CoNi4Al5 (P4/mmm)

The starting structure is that of NiAl (Pm-3m), with 1/5 of the Ni replaced by Co in one ordered arrangement.

PBEsol: plane-wave DFT (VASP), gave the structure
SevenNet-0: machine-learned potential, relaxed for itself

Computing times, on virtual CPUs of a shared server
Method | k-points | One run
PBEsol (VASP) | 10×10×2 | 1.8 min on 1 CPU
r2SCAN (VASP) | 10×10×2 | 3 min on 6 CPUs
SevenNet-0 | n/a | under 1 s on 1 CPU
One run is the wall time to compute the 10-atom cell from scratch, at fixed geometry with those k-points, plus any analysis of its bands, orbitals and charges, which differs between methods.

The density of states is a broadened average over interpolated bands, and can be 20% or more from the value at the Fermi level itself. The properties listed below are for a state with no moment on Co or Ni.

data_CoNi4Al5
_symmetry_space_group_name_H-M 'P4/mmm'
_symmetry_Int_Tables_number 123
_cell_length_a 2.844
_cell_length_b 2.844
_cell_length_c 14.383
_cell_angle_alpha 90
_cell_angle_beta 90
_cell_angle_gamma 90
loop_
_atom_site_label
_atom_site_fract_x
_atom_site_fract_y
_atom_site_fract_z
Al1 0.5 0.5 0.0984
Al2 0.5 0.5 0.2994
Al3 0.5 0.5 0.5
Co1 0 0 0
Ni1 0 0 0.1988
Ni2 0 0 0.3993

At 0 K, PBEsol finds no imaginary vibration at the zone centre.

Formation energy (eV/atom): PBEsol gives −0.668, SevenNet-0 gives −0.667
Volume per atom (Å³): PBEsol gives 11.63, SevenNet-0 gives 11.94
Bulk modulus (GPa): PBEsol gives 177, SevenNet-0 gives 172
Density of states at E_F (states/eV per atom): PBEsol gives 0.47
Shear modulus (GPa): PBEsol gives 77, SevenNet-0 gives 45
Debye temperature from elasticity (K): PBEsol gives 520, SevenNet-0 gives 403
Highest phonon at Γ (cm⁻¹): PBEsol gives 373, SevenNet-0 gives 313

It has no band gap in PBEsol, and the states at the Fermi level are mainly Ni d and Co d.